Relaxed structures: TmAuSn

In TmAuSn, one Tm atom in 8 was replaced by Zr or Ta. All runs used one cell of 24 atoms, in which the atoms and the lattice relaxed.

TmAuSn (F-43m), spin-polarized, relaxed in PBEsol:
{"group": "F-43m", "cell": {"a": 6.666}, "sites": [["Au", "4d", 0.25, 0.25, 0.75], ["Sn", "4b", 0, 0, 0.5], ["Tm", "4a", 0, 0, 0]]}

TmAuSn (F-43m), spin-polarized, relaxed in r2SCAN:
{"group": "F-43m", "cell": {"a": 6.701}, "sites": [["Au", "4d", 0.25, 0.25, 0.75], ["Sn", "4b", 0, 0, 0.5], ["Tm", "4a", 0, 0, 0]]}

Zr substituting for Tm in TmAuSn (F-43m), 1 in 8, spin-polarized, relaxed in PBEsol:
{"group": "F-43m", "cell": {"a": 13.26}, "sites": [["Au", "16e", 0.1211, 0.1211, 0.1211], ["Au", "16e", 0.1257, 0.1257, 0.6257], ["Sn", "4c", 0.25, 0.25, 0.25], ["Sn", "4d", 0.25, 0.25, 0.75], ["Sn", "24f", 0, 0, 0.2484], ["Tm", "4b", 0, 0, 0.5], ["Tm", "24g", 0.0019, 0.25, 0.25], ["Zr", "4a", 0, 0, 0]]}
